Crystal record: Mo2NiAl2 (I4/mmm)

This crystal was derived from V2NiAl2 (I4/mmm) by replacing V by Mo.

Structure relaxed by r2SCAN in our DFT code. Also run on that structure: RPA@r2SCAN (VASP). Relaxed separately: the hybrid HSE06 (our DFT code) and PBEsol (our DFT code).

Computing times, on virtual CPUs of a shared AMD EPYC server
Method | k-points | One run
r2SCAN (our DFT code) | 11×11×11 | 40 s on 1 CPU
PBEsol (our DFT code) | 11×11×11 | 34 s on 1 CPU
r2SCAN (our DFT code, second run) | 11×11×11 | 1.7 min on 1 CPU
HSE06 (our DFT code) | 9×9×9 | 90 s on 6 CPUs
RPA@r2SCAN (VASP) | n/a | not given
One run is the wall time to compute the 5-atom cell from scratch, at fixed geometry with those k-points, plus any analysis of its bands, orbitals and charges, which differs between methods. The RPA's time for a cell covers about twenty starts of its program, on the primitive cell and several k-meshes, which count as one run.

The properties listed below are for a state with no moment on Ni. The RPA's numerical error is about 5 meV per atom in a crystal with a clear gap and 15 in one without, or at times three times that, so it doesn't resolve smaller differences. Its formation energies count from magnetic elements whose own energies can be 0.1 to 0.2 eV per atom off. HSE06 tends to make a metal's bands too wide and its moments too large, so a GGA is often nearer to measurement. The density of states is a broadened average over interpolated bands, and can be 20% or more from the value at the Fermi level itself.

The crystal is tetragonal (I4/mmm). Its primitive cell in extended XYZ format, in Å:
5
Lattice="0 -3.119 0 -3.119 0 0 1.5595 -1.5595 -7.2751" pbc="T T T"
Al -1.559 -1.559 -1.359
Al 0 -3.119 -5.916
Mo -1.559 -1.559 -4.32
Mo 0 -3.119 -2.955
Ni 0 0 0

Property | Method and value
Formation energy (eV/atom) | r2SCAN gives −0.330, HSE06 gives −0.363, PBEsol gives −0.319, RPA@r2SCAN gives −0.297
Volume per atom (Å³) | r2SCAN gives 14.15, HSE06 gives 14.09, PBEsol gives 13.99
Bulk modulus (GPa) | HSE06 gives 187, PBEsol gives 186
Density of states at E_F (states/eV per atom) | r2SCAN gives 0.33, HSE06 gives 0.24, PBEsol gives 0.36
Shear modulus (GPa) | HSE06 gives 105, PBEsol gives 98
Debye temperature from elasticity (K) | HSE06 gives 525, PBEsol gives 506
Highest phonon at Γ (cm⁻¹) | r2SCAN gives 377, HSE06 gives 379, PBEsol gives 374

It has no band gap in r2SCAN. It has none in HSE06 either.

At 0 K, r2SCAN finds no imaginary vibration at the zone centre.